Trigonal BiSbBr6 from first principles

The starting structure is that of BiI3 (R-3), with I replaced by Br and half of the Bi replaced by Sb in one ordered arrangement.

VASP relaxed the cell in PBE+D3(BJ), with PBE PAW potentials (Br, Sb, Bi_d), a 450 eV cutoff, Gaussian smearing of 0.02 eV. That geometry also served for the hybrid PBE0@PBE (GPAW). A copy was also relaxed with the machine-learned potential PET-OMAD-S+D3(BJ).

Computing times, on virtual CPUs of a shared server
Method | k-points | One run
PBE+D3(BJ) (VASP) | 5×5×5 | not given
r2SCAN+rVV10 (VASP) | 5×5×5 | not given
PBE0@PBE (GPAW) | 3×3×3 | 84 s on 4 CPUs
PET-OMAD-S+D3(BJ) | n/a | under 1 s on 1 CPU
One run is the wall time to compute the 8-atom cell from scratch, at fixed geometry with those k-points, plus any analysis of its bands, orbitals and charges, which differs between methods.

Spin-orbit coupling is left out of the properties listed below, though the crystal holds Bi. The formation energy's elemental references include the Br2 molecule.

data_BiSbBr6
_symmetry_space_group_name_H-M 'R3'
_symmetry_Int_Tables_number 146
_cell_length_a 7.07
_cell_length_b 7.07
_cell_length_c 19.099
_cell_angle_alpha 90
_cell_angle_beta 90
_cell_angle_gamma 120
loop_
_atom_site_label
_atom_site_fract_x
_atom_site_fract_y
_atom_site_fract_z
Br1 0.0088 0.3367 0.247
Br2 0.6662 0.0097 0.0862
Sb1 0 0 0.6668
Bi1 0 0 0.3335

Property | Method and value
Band gap (eV) | PBE+D3(BJ) gives 2.38, PBE0@PBE gives 3.79
Formation energy (eV/atom) | PBE+D3(BJ) gives −0.905, PET-OMAD-S+D3(BJ) gives −0.919
Volume per atom (Å³) | PBE+D3(BJ) gives 34.45, PET-OMAD-S+D3(BJ) gives 31.38
Mean static permittivity | PBE+D3(BJ) gives 13.5
Bulk modulus (GPa) | PBE+D3(BJ) gives 11, PET-OMAD-S+D3(BJ) gives 15
Harmonic-mean electron mass (m_e) | PBE+D3(BJ) gives 0.667

In PBE+D3(BJ) the gap is direct; the valence edge is mainly Br p; the conduction edge is mainly Bi p, Br p and Sb p.

At 0 K, PBE+D3(BJ) finds no imaginary vibration at the zone centre.